Tetragonal In2Al2NSb3 from first principles

This crystal was built from In2Al2PSb3 (P-4m2; itself made from InSb by substitution) by replacing P by N.

Method
r2SCAN: meta-GGA DFT (our DFT code), gave the structure
HSE06: hybrid DFT (our DFT code), relaxed for itself
PBEsol: plane-wave DFT (our DFT code), relaxed for itself

Computing times, on virtual CPUs of a shared AMD EPYC server
Method | k-points | One run
r2SCAN (our DFT code) | 8×8×3 | 73 s on 1 CPU
PBEsol (our DFT code) | 8×8×3 | 34 s on 1 CPU
r2SCAN+SOC (our DFT code) | 8×8×3 | 86 s on 2 CPUs
HSE06 (our DFT code) | 8×8×3 | 80 s on 6 CPUs
One run is the wall time to compute the 8-atom cell from scratch, at fixed geometry with those k-points, plus any analysis of its bands, orbitals and charges, which differs between methods.

The hardness isn't simulated, but is estimated as 0.151 times the shear modulus, by Teter's empirical rule. In tests on known covalent crystals, that was typically within 20% of the measured hardness, and at times 50% off. It leaves out the hardening of real samples by alloying, dopants and other defects. HSE06 tends to make a metal's bands too wide and its moments too large, so a GGA is often nearer to measurement. The density of states is a broadened average over interpolated bands, and can be 20% or more from the value at the Fermi level itself.

Structure
The crystal is tetragonal (P-4m2). Its primitive cell in extended XYZ format, in Å:
8
Lattice="4.2371 0 0 0 4.2371 0 0 0 11.821" pbc="T T T"
Al 2.119 0 1.594
Al 0 2.119 10.227
N 2.119 2.119 5.911
In 2.119 0 6.869
In 0 2.119 4.952
Sb 0 0 3.147
Sb 2.119 2.119 0
Sb 0 0 8.674

Properties
Property | Method and value
Formation energy (eV/atom) | r2SCAN gives −0.017, HSE06 gives 0.030, PBEsol gives 0.107
Volume per atom (Å³) | r2SCAN gives 26.53, HSE06 gives 26.36, PBEsol gives 26.22
Bulk modulus (GPa) | HSE06 gives 63, PBEsol gives 60
Vickers hardness estimate (GPa) | HSE06 gives 4.6, PBEsol gives 3.2
Density of states at E_F (states/eV per atom) | r2SCAN gives 0.09, HSE06 gives 0.05, PBEsol gives 0.18
Shear modulus (GPa) | HSE06 gives 30, PBEsol gives 21

It has no band gap in r2SCAN, and the states at the Fermi level are mainly Sb p. It has none in HSE06 either. GAM in the program VASP disagrees on the formation energy, giving 0.443 eV/atom.

Stability
At 0 K, r2SCAN finds no imaginary vibration at the zone centre.